Al2AsP (Imm2)

This crystal was modelled from Ta2AsP (Imm2; itself made from TaP by substitution) by replacing Ta by Al.

Method
Structure relaxed by PBEsol in the program VASP. Relaxed separately: the machine-learned potential PET-OMAD-S.

Computing times, on virtual CPUs of a shared server
Method | k-points | One run
PBEsol (VASP) | 11×11×11 | 92 s on 1 CPU
PET-OMAD-S | n/a | under 1 s on 1 CPU
One run is the wall time to compute the 4-atom cell from scratch, at fixed geometry with those k-points, plus any analysis of its bands, orbitals and charges, which differs between methods.

A machine-learned potential finds that this structure, once disturbed, distorts and gains at least 498 meV per atom. The density of states is a broadened average over interpolated bands, and can be 20% or more from the value at the Fermi level itself. In a related crystal, the mean Fermi velocity still moved on a denser k-mesh. The formation energy's elemental references include orthorhombic P. The Fermi velocity is from interpolated bands, which at times puts it 10 to 20% too low.

Structure
The crystal is orthorhombic (Imm2). Its primitive cell in POSCAR format:
Al2AsP
1.0
0 -3.4014 0
-3.511 0 0
1.7555 -1.7007 -5.7154
P As Al
1 1 2
Direct
0.419 0.081 0.162
0.1641 0.8359 0.6718
0.9899 0.5101 0.0201
0.7589 0.2411 0.4821

Properties
Property | Method and value
Formation energy (eV/atom) | PBEsol gives −0.098, PET-OMAD-S gives −0.101
Volume per atom (Å³) | PBEsol gives 17.06, PET-OMAD-S gives 17.17
Density of states at E_F (states/eV per atom) | PBEsol gives 0.36
Mean Fermi velocity (10⁵ m/s) | PBEsol gives 9.1

It has no band gap in PBEsol, and the states at the Fermi level are mainly As p and P p.

Stability
At 0 K, PET-OMAD-S finds almost no stiffness against one strain.